Computed properties of La3Ti3Al2C2 (P4mm)

The starting structure is that of La3AlC (Pm-3m), with half of the La replaced by Ti in one ordered arrangement.

The geometry is from PBE (420 eV cutoff) under symmetry constraints. Values from the machine-learned potential PET-OMat-S and r2SCAN+D3(BJ) follow a separate relaxation.

Computing times, on virtual CPUs of a shared Intel Xeon (Granite Rapids) server
Method | k-points | One run
PBE | 7×7×4 | 33 s on 4 CPUs
r2SCAN+D3(BJ) | 7×7×4 | 94 s on 1 CPU
PET-OMat-S | n/a | under 1 s on 1 CPU
One run is the wall time to compute the 10-atom cell from scratch, at fixed geometry with those k-points, plus any analysis of its bands, orbitals and charges, which differs between methods.

A machine-learned potential finds that this structure, once disturbed, distorts and gains at least 44 meV per atom. The density of states is a broadened average over interpolated bands, and can be 20% or more from the value at the Fermi level itself. The formation energy's elemental references include diamond-cubic C.

Tetragonal, P4mm (No. 99), with a = 4.527 Å, c = 9.955 Å
C 1b (1/2, 1/2, 0.235), 1b (1/2, 1/2, 0.831)
Al 1a (0, 0, 0.034), 1a (0, 0, 0.420)
Ti 2c (0, 1/2, 0.230), 1b (1/2, 1/2, 0.028)
La 2c (0, 1/2, 0.756), 1b (1/2, 1/2, 0.479)

At 0 K, PET-OMat-S finds it unstable, with imaginary vibration at the zone centre (down to 39i cm⁻¹).

Formation energy (eV/atom): PBE gives −0.187, PET-OMat-S gives −0.188, r2SCAN+D3(BJ) gives −0.242
Volume per atom (Å³): PBE gives 20.40, PET-OMat-S gives 20.52, r2SCAN+D3(BJ) gives 19.77
Density of states at E_F (states/eV per atom): PBE gives 0.78, r2SCAN+D3(BJ) gives 0.69

It has no band gap in PBE, and the states at the Fermi level are mainly Ti d and La d.